Relaxed structures: CdClI

In a sheet of CdClI, one Cl atom in 12 was replaced by F or Br. All runs used one cell of 36 atoms, in which the atoms and the in-plane lattice relaxed.

A sheet of CdClI, relaxed in HSE06 (our DFT code):
36
Lattice="0 -13.9498 0 12.4264 6.9749 0 0 0 16.619" pbc="T T F"
I 1.036 -11.323 6.524
I 1.036 -4.348 6.524
I 5.178 -4.348 6.524
I 9.32 -4.348 6.524
I 5.178 2.627 6.524
I 9.32 2.627 6.524
Cl 3.107 -7.883 6.982
Cl 7.249 -7.883 6.982
Cl 3.107 -0.908 6.982
Cl 7.249 -0.908 6.982
Cl 11.391 -0.908 6.982
Cl 11.391 6.067 6.982
Cd 1.036 -9.002 8.329
Cd 5.178 -9.002 8.329
Cd 3.107 -5.589 8.29
Cd 7.249 -5.589 8.29
Cd 11.391 -5.589 8.29
Cd 1.036 -2.027 8.329
Cd 5.178 -2.027 8.329
Cd 9.32 -2.027 8.329
Cd 3.107 1.385 8.29
Cd 7.249 1.385 8.29
Cd 11.391 1.385 8.29
Cd 9.32 4.948 8.329
Cl 1.036 -6.708 9.637
Cl 5.178 -6.708 9.637
Cl 9.32 -6.708 9.637
Cl 1.036 0.266 9.637
Cl 5.178 0.266 9.637
Cl 9.32 0.266 9.637
I 3.107 -10.243 10.095
I 3.107 -3.268 10.095
I 7.249 -3.268 10.095
I 11.391 -3.268 10.095
I 7.249 3.707 10.095
I 11.391 3.707 10.095

A sheet of CdClI, relaxed in PBEsol (our DFT code):
36
Lattice="0 -13.728 0 12.2065 6.864 0 0 0 16.619" pbc="T T F"
I 1.017 -11.151 6.525
I 1.017 -4.287 6.525
I 5.086 -4.287 6.525
I 9.155 -4.287 6.525
I 5.086 2.577 6.525
I 9.155 2.577 6.525
Cl 3.052 -7.761 6.97
Cl 7.12 -7.761 6.97
Cl 3.052 -0.897 6.97
Cl 7.12 -0.897 6.97
Cl 11.189 -0.897 6.97
Cl 11.189 5.967 6.97
Cd 1.017 -8.862 8.325
Cd 5.086 -8.862 8.325
Cd 3.052 -5.496 8.294
Cd 7.12 -5.497 8.294
Cd 11.189 -5.496 8.294
Cd 1.017 -1.999 8.325
Cd 5.086 -1.999 8.325
Cd 9.155 -1.998 8.325
Cd 3.052 1.368 8.294
Cd 7.12 1.367 8.294
Cd 11.189 1.368 8.294
Cd 9.155 4.866 8.325
Cl 1.017 -6.598 9.649
Cl 5.086 -6.598 9.649
Cl 9.155 -6.598 9.649
Cl 1.017 0.266 9.649
Cl 5.086 0.266 9.649
Cl 9.155 0.266 9.649
I 3.052 -10.072 10.094
I 3.052 -3.208 10.094
I 7.12 -3.208 10.094
I 11.189 -3.208 10.094
I 7.12 3.656 10.094
I 11.189 3.656 10.094

A sheet of CdClI, relaxed in r2SCAN (our DFT code):
36
Lattice="0 -13.8807 0 12.3754 6.9404 0 0 0 16.619" pbc="T T F"
I 1.031 -11.276 6.508
I 1.031 -4.336 6.508
I 5.156 -4.336 6.508
I 9.282 -4.336 6.508
I 5.156 2.605 6.508
I 9.282 2.605 6.508
Cl 3.094 -7.846 6.969
Cl 7.219 -7.846 6.969
Cl 3.094 -0.906 6.969
Cl 7.219 -0.906 6.969
Cl 11.344 -0.906 6.969
Cl 11.344 6.035 6.969
Cd 1.031 -8.958 8.323
Cd 5.156 -8.958 8.323
Cd 3.094 -5.561 8.296
Cd 7.219 -5.561 8.296
Cd 11.344 -5.561 8.296
Cd 1.031 -2.018 8.323
Cd 5.156 -2.018 8.323
Cd 9.282 -2.018 8.323
Cd 3.094 1.38 8.296
Cd 7.219 1.38 8.296
Cd 11.344 1.38 8.296
Cd 9.282 4.923 8.323
Cl 1.031 -6.673 9.65
Cl 5.156 -6.673 9.65
Cl 9.282 -6.673 9.65
Cl 1.031 0.268 9.65
Cl 5.156 0.268 9.65
Cl 9.282 0.268 9.65
I 3.094 -10.183 10.111
I 3.094 -3.243 10.111
I 7.219 -3.243 10.111
I 11.344 -3.243 10.111
I 7.219 3.698 10.111
I 11.344 3.698 10.111

A sheet of CdClI, relaxed in HISS (our DFT code):
36
Lattice="0 -13.9023 0 12.3698 6.9511 0 0 0 16.619" pbc="T T F"
I 1.031 -11.286 6.533
I 1.031 -4.335 6.533
I 5.154 -4.335 6.533
I 9.277 -4.335 6.533
I 5.154 2.616 6.533
I 9.277 2.616 6.533
Cl 3.092 -7.856 6.993
Cl 7.216 -7.856 6.993
Cl 3.092 -0.904 6.993
Cl 7.216 -0.904 6.993
Cl 11.339 -0.904 6.993
Cl 11.339 6.047 6.993
Cd 1.031 -8.969 8.325
Cd 5.154 -8.969 8.325
Cd 3.092 -5.572 8.294
Cd 7.216 -5.572 8.294
Cd 11.339 -5.572 8.294
Cd 1.031 -2.018 8.325
Cd 5.154 -2.018 8.325
Cd 9.277 -2.018 8.325
Cd 3.092 1.379 8.294
Cd 7.216 1.379 8.294
Cd 11.339 1.379 8.294
Cd 9.277 4.933 8.325
Cl 1.031 -6.686 9.626
Cl 5.154 -6.686 9.626
Cl 9.277 -6.686 9.626
Cl 1.031 0.265 9.626
Cl 5.154 0.265 9.626
Cl 9.277 0.265 9.626
I 3.092 -10.207 10.086
I 3.092 -3.255 10.086
I 7.216 -3.255 10.086
I 11.339 -3.255 10.086
I 7.216 3.696 10.086
I 11.339 3.696 10.086

A sheet of CdClI, relaxed in LDA (SIESTA):
36
Lattice="0 -13.4865 0 11.9878 6.7433 0 0 0 16.619" pbc="T T F"
I 0.999 -10.983 6.523
I 0.999 -4.24 6.523
I 4.995 -4.24 6.523
I 8.991 -4.24 6.523
I 4.995 2.503 6.523
I 8.991 2.503 6.523
Cl 2.997 -7.623 6.942
Cl 6.993 -7.623 6.942
Cl 2.997 -0.879 6.942
Cl 6.993 -0.88 6.942
Cl 10.989 -0.879 6.942
Cl 10.989 5.864 6.942
Cd 0.999 -8.704 8.297
Cd 4.995 -8.704 8.297
Cd 2.997 -5.403 8.322
Cd 6.993 -5.403 8.322
Cd 10.989 -5.403 8.322
Cd 0.999 -1.961 8.297
Cd 4.995 -1.961 8.297
Cd 8.991 -1.961 8.297
Cd 2.997 1.341 8.322
Cd 6.993 1.341 8.322
Cd 10.989 1.341 8.322
Cd 8.991 4.783 8.297
Cl 0.999 -6.484 9.678
Cl 4.995 -6.484 9.678
Cl 8.991 -6.484 9.678
Cl 0.999 0.26 9.678
Cl 4.995 0.26 9.678
Cl 8.991 0.26 9.678
I 2.997 -9.867 10.096
I 2.997 -3.123 10.096
I 6.993 -3.123 10.096
I 10.989 -3.123 10.096
I 6.993 3.62 10.096
I 10.989 3.62 10.096

F substituting for Cl in a sheet of CdClI, 1 in 12, relaxed in HSE06 (our DFT code):
36
Lattice="0 -13.855 0 12.391 6.9275 0 0 0 16.619" pbc="T T F"
I 1.033 -11.192 6.44
I 9.297 -4.319 6.541
I 5.159 2.609 6.541
I 1.033 -4.314 6.57
I 5.166 -4.331 6.566
I 9.29 2.597 6.566
Cl 3.123 -0.917 6.935
Cl 11.333 6.01 6.935
Cl 3.095 -7.822 7.025
Cl 7.213 -7.831 7.016
Cl 7.243 -0.903 7.016
Cl 11.361 -0.894 7.025
Cd 11.463 -5.594 8.235
Cd 2.994 1.334 8.235
Cd 1.033 -8.938 8.338
Cd 7.252 -5.553 8.329
Cd 1.033 -1.905 8.309
Cd 7.204 1.374 8.329
Cd 5.144 -8.96 8.368
Cd 3.088 -5.525 8.35
Cd 5.179 -2.014 8.351
Cd 9.312 -2.033 8.368
Cd 11.368 1.402 8.35
Cd 9.277 4.914 8.351
F 1.033 0.273 8.975
Cl 9.343 -6.664 9.645
Cl 5.113 0.263 9.645
Cl 1.033 -6.665 9.697
Cl 5.143 -6.668 9.684
Cl 9.313 0.259 9.684
I 3.051 -10.28 10.097
I 11.405 -3.352 10.097
I 7.24 -3.25 10.145
I 3.065 -3.154 10.12
I 7.216 3.677 10.145
I 11.392 3.774 10.12

F substituting for Cl in a sheet of CdClI, 1 in 12, relaxed in PBEsol (our DFT code):
36
Lattice="0 -13.6384 0 12.1746 6.8192 0 0 0 16.619" pbc="T T F"
I 1.015 -11.028 6.451
I 9.133 -4.261 6.542
I 5.07 2.559 6.542
I 1.015 -4.253 6.568
I 5.076 -4.273 6.563
I 9.127 2.546 6.563
Cl 3.07 -0.908 6.928
Cl 11.134 5.911 6.928
Cl 3.044 -7.7 7.01
Cl 7.086 -7.713 7.003
Cl 7.118 -0.894 7.003
Cl 11.159 -0.881 7.01
Cd 11.249 -5.5 8.242
Cd 2.955 1.319 8.242
Cd 1.015 -8.802 8.332
Cd 7.122 -5.463 8.333
Cd 5.089 -1.988 8.343
Cd 1.015 -1.889 8.309
Cd 7.082 1.356 8.333
Cd 9.115 4.832 8.343
Cd 5.054 -8.824 8.366
Cd 3.035 -5.435 8.351
Cd 9.15 -2.005 8.366
Cd 11.169 1.384 8.351
F 1.015 0.274 9.009
Cl 1.015 -6.559 9.704
Cl 5.056 -6.559 9.695
Cl 9.181 -6.554 9.656
Cl 5.023 0.265 9.656
Cl 9.148 0.26 9.695
I 3.001 -10.105 10.096
I 11.202 -3.286 10.096
I 7.11 -3.189 10.141
I 3.013 -3.101 10.116
I 7.094 3.63 10.141
I 11.191 3.718 10.116

F substituting for Cl in a sheet of CdClI, 1 in 12, relaxed in r2SCAN (our DFT code):
36
Lattice="0 -13.7865 0 12.342 6.8933 0 0 0 16.619" pbc="T T F"
I 1.028 -11.15 6.432
I 5.146 -4.319 6.546
I 9.262 -4.31 6.527
I 5.137 2.584 6.527
I 9.253 2.574 6.546
I 1.028 -4.299 6.553
Cl 3.11 -0.916 6.924
Cl 11.289 5.978 6.924
Cl 3.084 -7.785 7.011
Cl 7.183 -7.796 7.001
Cl 7.216 -0.903 7.001
Cl 11.315 -0.892 7.011
Cd 1.028 -8.896 8.334
Cd 11.416 -5.568 8.251
Cd 7.221 -5.525 8.334
Cd 5.158 -2.005 8.34
Cd 1.028 -1.897 8.309
Cd 2.983 1.325 8.251
Cd 7.178 1.369 8.334
Cd 9.241 4.888 8.34
Cd 5.125 -8.918 8.361
Cd 3.076 -5.496 8.352
Cd 9.274 -2.025 8.361
Cd 11.323 1.397 8.352
F 1.028 0.276 8.988
Cl 1.028 -6.63 9.708
Cl 5.123 -6.631 9.695
Cl 9.305 -6.628 9.656
Cl 5.094 0.266 9.656
Cl 9.276 0.262 9.695
I 3.042 -10.217 10.116
I 11.357 -3.323 10.116
I 3.055 -3.129 10.134
I 11.344 3.764 10.134
I 7.209 -3.223 10.159
I 7.19 3.67 10.159

F substituting for Cl in a sheet of CdClI, 1 in 12, relaxed in HISS (our DFT code):
36
Lattice="0 -13.8076 0 12.3349 6.9038 0 0 0 16.619" pbc="T T F"
I 1.028 -11.155 6.45
I 1.028 -4.3 6.579
I 5.142 -4.317 6.575
I 9.256 -4.306 6.55
I 5.135 2.598 6.55
I 9.248 2.587 6.575
Cl 3.11 -0.914 6.946
Cl 11.281 5.99 6.946
Cl 3.082 -7.794 7.034
Cl 7.18 -7.804 7.026
Cl 7.211 -0.9 7.026
Cl 11.309 -0.89 7.034
Cd 11.413 -5.577 8.241
Cd 2.978 1.326 8.241
Cd 1.028 -8.905 8.332
Cd 7.219 -5.536 8.333
Cd 5.156 -2.006 8.347
Cd 1.028 -1.898 8.306
Cd 7.172 1.368 8.333
Cd 9.235 4.898 8.347
Cd 5.121 -8.928 8.363
Cd 3.075 -5.508 8.354
Cd 9.27 -2.024 8.363
Cd 11.316 1.396 8.354
F 1.028 0.271 8.969
Cl 9.3 -6.642 9.634
Cl 5.091 0.262 9.634
Cl 1.028 -6.643 9.686
Cl 5.12 -6.646 9.673
Cl 9.27 0.258 9.673
I 3.038 -10.242 10.088
I 11.353 -3.338 10.088
I 7.207 -3.238 10.135
I 3.051 -3.143 10.111
I 7.183 3.666 10.135
I 11.339 3.761 10.111

F substituting for Cl in a sheet of CdClI, 1 in 12, relaxed in LDA (SIESTA):
36
Lattice="0 -13.4002 0 11.958 6.7001 0 0 0 16.619" pbc="T T F"
I 0.996 -10.859 6.459
I 8.976 -4.218 6.546
I 4.975 2.482 6.546
I 0.996 -4.193 6.571
I 4.988 -4.229 6.554
I 8.963 2.471 6.554
Cl 3.014 -0.894 6.906
Cl 10.937 5.806 6.906
Cl 2.993 -7.559 6.979
Cl 6.955 -7.577 6.969
Cl 6.996 -0.877 6.969
Cl 10.958 -0.859 6.979
Cd 4.966 -8.667 8.336
Cd 0.996 -8.642 8.306
Cd 11.05 -5.411 8.284
Cd 4.999 -1.951 8.304
Cd 8.985 -1.967 8.336
Cd 0.996 -1.856 8.304
Cd 2.901 1.29 8.284
Cd 8.952 4.749 8.304
Cd 6.995 -5.372 8.36
Cd 2.983 -5.341 8.374
Cd 6.956 1.328 8.36
Cd 10.968 1.359 8.374
F 0.996 0.27 9.035
Cl 0.996 -6.447 9.727
Cl 4.972 -6.445 9.718
Cl 9.02 -6.442 9.682
Cl 4.931 0.258 9.682
Cl 8.979 0.256 9.718
I 2.954 -9.893 10.101
I 10.997 -3.193 10.101
I 6.977 -3.103 10.137
I 2.968 -3.029 10.119
I 6.974 3.597 10.137
I 10.983 3.671 10.119

Br substituting for Cl in a sheet of CdClI, 1 in 12, relaxed in HSE06 (our DFT code):
36
Lattice="0 -13.9843 0 12.4365 6.9921 0 0 0 16.619" pbc="T T F"
I 1.036 -4.355 6.511
I 5.183 -4.354 6.509
I 9.333 -4.363 6.523
I 5.177 2.629 6.523
I 9.326 2.638 6.509
I 1.036 -11.367 6.554
Cl 3.11 -7.904 6.965
Cl 7.26 -7.902 6.969
Cl 3.102 -0.906 7.003
Cl 7.249 -0.91 6.969
Cl 11.399 -0.912 6.965
Cl 11.408 6.086 7.003
Cd 1.036 -9.022 8.326
Cd 5.19 -9.017 8.311
Cd 3.113 -5.612 8.264
Cd 7.249 -5.603 8.276
Cd 11.381 -5.594 8.317
Cd 1.036 -2.057 8.34
Cd 5.178 -2.032 8.325
Cd 9.32 -2.025 8.311
Cd 3.129 1.399 8.317
Cd 7.26 1.389 8.276
Cd 11.397 1.381 8.264
Cd 9.331 4.96 8.325
Cl 1.036 -6.723 9.614
Cl 5.188 -6.724 9.617
Cl 9.309 -6.726 9.637
Cl 5.2 0.266 9.637
Cl 9.321 0.268 9.617
Br 1.036 0.263 9.846
I 3.124 -10.229 10.094
I 3.121 -3.309 10.087
I 7.252 -3.274 10.079
I 11.385 -3.237 10.094
I 7.257 3.718 10.079
I 11.388 3.683 10.087

Br substituting for Cl in a sheet of CdClI, 1 in 12, relaxed in PBEsol (our DFT code):
36
Lattice="0 -13.7607 0 12.2174 6.8804 0 0 0 16.619" pbc="T T F"
I 1.018 -4.295 6.513
I 5.092 -4.292 6.512
I 9.168 -4.301 6.524
I 5.086 2.579 6.524
I 9.162 2.588 6.512
I 1.018 -11.193 6.553
Cl 3.054 -7.782 6.954
Cl 7.133 -7.778 6.957
Cl 3.047 -0.894 6.989
Cl 7.121 -0.898 6.957
Cl 11.2 -0.902 6.954
Cl 11.206 5.987 6.989
Cd 1.018 -8.882 8.321
Cd 5.098 -8.877 8.307
Cd 3.058 -5.518 8.271
Cd 7.122 -5.509 8.281
Cd 11.181 -5.5 8.319
Cd 1.018 -2.028 8.333
Cd 5.087 -2.003 8.321
Cd 9.156 -1.997 8.307
Cd 3.073 1.38 8.319
Cd 7.132 1.371 8.281
Cd 11.196 1.362 8.271
Cd 9.167 4.877 8.321
Cl 1.018 -6.612 9.628
Cl 5.096 -6.614 9.631
Cl 9.144 -6.616 9.649
Cl 5.109 0.265 9.649
Cl 9.158 0.267 9.631
Br 1.018 0.261 9.851
I 3.069 -10.058 10.093
I 3.066 -3.247 10.086
I 7.126 -3.214 10.078
I 11.185 -3.178 10.093
I 11.188 3.634 10.086
I 7.128 3.666 10.078

Br substituting for Cl in a sheet of CdClI, 1 in 12, relaxed in r2SCAN (our DFT code):
36
Lattice="0 -13.9193 0 12.3876 6.9596 0 0 0 16.619" pbc="T T F"
I 1.032 -11.323 6.537
I 9.295 -4.351 6.507
I 1.032 -4.344 6.496
I 5.163 -4.342 6.495
I 5.157 2.608 6.507
I 9.29 2.617 6.495
Cl 3.097 -7.871 6.952
Cl 7.232 -7.868 6.957
Cl 3.089 -0.904 6.991
Cl 7.22 -0.908 6.957
Cl 11.355 -0.911 6.952
Cl 11.363 6.055 6.991
Cd 1.032 -8.981 8.318
Cd 5.169 -8.976 8.305
Cd 3.1 -5.585 8.272
Cd 7.221 -5.576 8.281
Cd 11.335 -5.566 8.321
Cd 1.032 -2.049 8.335
Cd 5.158 -2.023 8.32
Cd 9.283 -2.016 8.305
Cd 3.117 1.394 8.321
Cd 7.231 1.384 8.281
Cd 11.352 1.375 8.272
Cd 9.294 4.936 8.32
Cl 1.032 -6.689 9.627
Cl 5.168 -6.69 9.63
Cl 9.272 -6.692 9.65
Cl 5.18 0.268 9.65
Cl 9.284 0.27 9.63
Br 1.032 0.264 9.858
I 3.112 -10.172 10.109
I 3.109 -3.286 10.103
I 7.225 -3.25 10.095
I 11.34 -3.212 10.109
I 7.228 3.709 10.095
I 11.343 3.674 10.103

Br substituting for Cl in a sheet of CdClI, 1 in 12, relaxed in HISS (our DFT code):
36
Lattice="0 -13.9351 0 12.3806 6.9675 0 0 0 16.619" pbc="T T F"
I 1.032 -4.341 6.52
I 5.16 -4.34 6.519
I 9.29 -4.348 6.532
I 5.154 2.619 6.532
I 9.284 2.628 6.519
I 1.032 -11.328 6.563
Cl 3.096 -7.876 6.976
Cl 7.228 -7.874 6.979
Cl 3.087 -0.902 7.014
Cl 7.216 -0.906 6.979
Cl 11.349 -0.909 6.976
Cl 11.357 6.065 7.014
Cd 1.032 -8.989 8.322
Cd 5.166 -8.984 8.308
Cd 3.098 -5.593 8.269
Cd 7.217 -5.584 8.279
Cd 11.329 -5.575 8.319
Cd 1.032 -2.048 8.336
Cd 5.155 -2.023 8.321
Cd 9.278 -2.016 8.308
Cd 3.115 1.392 8.319
Cd 7.227 1.383 8.279
Cd 11.346 1.374 8.269
Cd 9.289 4.944 8.321
Cl 1.032 -6.7 9.604
Cl 5.165 -6.7 9.607
Cl 9.267 -6.703 9.626
Cl 5.177 0.265 9.626
Cl 9.279 0.267 9.607
Br 1.032 0.262 9.836
I 3.11 -10.193 10.085
I 3.107 -3.296 10.078
I 7.22 -3.262 10.07
I 11.334 -3.225 10.085
I 7.224 3.706 10.07
I 11.337 3.672 10.078

Br substituting for Cl in a sheet of CdClI, 1 in 12, relaxed in LDA (SIESTA):
36
Lattice="0 -13.5151 0 12.0005 6.7576 0 0 0 16.619" pbc="T T F"
I 1 -11.021 6.548
I 9.005 -4.25 6.521
I 1 -4.243 6.512
I 5.001 -4.239 6.513
I 4.996 2.507 6.521
I 8.999 2.519 6.513
Cl 2.999 -7.643 6.924
Cl 7.009 -7.637 6.932
Cl 6.991 -0.879 6.932
Cl 11.001 -0.886 6.924
Cl 2.992 -0.875 6.963
Cl 11.008 5.883 6.963
Cd 1 -8.722 8.29
Cd 5.008 -8.716 8.277
Cd 3.003 -5.424 8.297
Cd 6.996 -5.413 8.309
Cd 10.983 -5.403 8.345
Cd 1 -1.987 8.308
Cd 4.995 -1.964 8.298
Cd 8.993 -1.958 8.277
Cd 7.005 1.344 8.309
Cd 10.998 1.333 8.297
Cd 3.018 1.355 8.345
Cd 9.006 4.794 8.298
Cl 1 -6.496 9.654
Cl 5.004 -6.499 9.658
Cl 8.982 -6.499 9.678
Cl 5.018 0.258 9.678
Cl 8.997 0.259 9.658
Br 1 0.255 9.873
I 3.013 -9.853 10.092
I 3.01 -3.165 10.09
I 7.002 -3.132 10.08
I 10.987 -3.095 10.092
I 6.999 3.626 10.08
I 10.99 3.592 10.09
